Crystal record: PtCuAl (Ima2)

The starting structure is that of Al2Cu (I4/mcm), with 1/2 of the Al replaced by Pt in one ordered arrangement.

The geometry is from PBE (GPAW, 550 eV cutoff) under symmetry constraints. Values from the machine-learned potential SevenNet-0 follow a separate relaxation.

Computing times, on virtual CPUs of a shared server
Method | k-points | One run
PBE (GPAW) | 10×10×10 | 3.3 min on 2 CPUs
SevenNet-0 | n/a | under 1 s on 1 CPU
One run is the wall time to compute the 6-atom cell from scratch, at fixed geometry with those k-points, plus any analysis of its bands, orbitals and charges, which differs between methods.

The density of states is a broadened average over interpolated bands, and can be 20% or more from the value at the Fermi level itself.

The crystal is orthorhombic (Ima2). Its primitive cell in extended XYZ format, in Å:
6
Lattice="-2.3172 3.2731 2.8046 2.3172 -3.2731 2.8046 2.3172 3.2731 -2.8046" pbc="T T T"
Al 3.476 1.127 -0.672
Al -1.159 2.146 2.133
Cu 0 0 1.341
Cu 2.317 0 1.341
Pt 1.159 1.005 3.538
Pt 1.159 2.268 0.734

Property | PBE | SevenNet-0
Formation energy (eV/atom) | −0.455 | −0.512
Volume per atom (Å³) | 14.18 | 14.27
Density of states at E_F (states/eV per atom) | 0.23 | n/a

It has no band gap in PBE. The force field EAM has no result, as it relaxes the parent to another structure.

At 0 K, SevenNet-0 finds it unstable, with imaginary vibration at the zone centre (down to 38i cm⁻¹).